Relaxed structures: CdHgZnS3

One point defect at a time was put into CdHgZnS3: Cu interstitial; F interstitial. The perfect cell has 24 atoms. Its lattice was held, and the atoms relaxed.

A neutral Cu interstitial in CdHgZnS3 (P3m1), 24-atom cell, relaxed in r2SCAN (VASP):
25
Lattice="8.0733 0 0 -4.0366 6.9917 0 0 0 10.0469" pbc="T T T"
Cd 0.013 6.991 0.146
Cd -2.018 3.512 0.217
Cd 2.041 3.503 0.25
Cd -4.017 6.982 0.218
S 0.006 2.332 1.112
S 4.052 2.32 1.115
S 2.024 5.837 1.115
S -1.982 5.844 1.19
Zn -0.025 2.296 3.421
Zn 4.103 2.321 3.42
Zn 2.044 5.878 3.42
Zn -1.986 5.839 3.492
S 2.044 1.184 4.055
S 6.068 1.166 4.087
S 0.034 4.657 4.054
S 4.048 4.662 4.066
Hg 2.225 1.318 6.518
Hg 3.861 4.541 6.544
Hg 0.248 4.825 6.511
Hg 6.692 1.542 6.662
S 4.343 0.195 7.675
S 1.936 3.462 7.768
S -2.044 3.81 7.771
S -3.804 6.805 7.769
Cu -1.649 6.062 7.94

A neutral Cu interstitial in CdHgZnS3 (P3m1), 24-atom cell, relaxed in PBEsol (VASP):
25
Lattice="8.0222 0 0 -4.0111 6.9474 0 0 0 9.9513" pbc="T T T"
Cd 4.027 0 0.132
Cd 0.027 0.001 0.216
Cd -1.996 3.487 0.208
Cd 2.044 3.491 0.246
S 0.018 2.326 1.092
S 4.037 2.302 1.097
S 2.016 5.812 1.097
S -1.966 5.805 1.162
Zn -0.02 2.299 3.392
Zn 4.075 2.307 3.397
Zn 2.035 5.84 3.396
Zn -1.97 5.802 3.459
S 2.031 1.179 4.013
S 0.039 4.635 4.018
S 4.027 4.634 4.021
S 6.041 1.166 4.065
Hg 2.183 1.289 6.468
Hg 3.834 4.502 6.484
Hg 0.227 4.792 6.469
Hg 6.611 1.505 6.609
S 4.317 0.206 7.581
S 1.921 3.436 7.688
S -2.028 3.774 7.679
S -3.79 6.76 7.683
Cu -1.64 6.02 7.91

A neutral F interstitial in CdHgZnS3 (P3m1), 24-atom cell, spin-polarized, relaxed in r2SCAN (VASP):
{"group": "P3m1", "cell": {"a": 8.073, "c": 10.047}, "sites": [["Cd", "1a", 0, 0, 0.0091], ["Cd", "3d", 0.0177, 0.5088, 0.0107], ["F", "1b", "1/3", "2/3", 0.9336], ["Hg", "1b", "1/3", "2/3", 0.6666], ["Hg", "3d", 0.3352, 0.1676, 0.6508], ["S", "1a", 0, 0, 0.7561], ["S", "1b", "1/3", "2/3", 0.4081], ["S", "1c", "2/3", "1/3", 0.0938], ["S", "3d", 0.1612, 0.3223, 0.114], ["S", "3d", 0.3356, 0.1678, 0.4017], ["S", "3d", 0.504, 0.0079, 0.7533], ["Zn", "1c", "2/3", "1/3", 0.324], ["Zn", "3d", 0.1667, 0.3334, 0.3413]]}

A neutral F interstitial in CdHgZnS3 (P3m1), 24-atom cell, spin-polarized, relaxed in PBEsol (VASP):
{"group": "P3m1", "cell": {"a": 8.022, "c": 9.951}, "sites": [["Cd", "1a", 0, 0, 0.0082], ["Cd", "3d", 0.0158, 0.5079, 0.0111], ["F", "1b", "1/3", "2/3", 0.9328], ["Hg", "1b", "1/3", "2/3", 0.6644], ["Hg", "3d", 0.3358, 0.1679, 0.6526], ["S", "1a", 0, 0, 0.7551], ["S", "1b", "1/3", "2/3", 0.407], ["S", "1c", "2/3", "1/3", 0.0939], ["S", "3d", 0.1613, 0.3226, 0.1126], ["S", "3d", 0.3355, 0.1677, 0.4021], ["S", "3d", 0.5033, 0.0066, 0.7535], ["Zn", "1c", "2/3", "1/3", 0.3259], ["Zn", "3d", 0.1663, 0.3327, 0.3413]]}
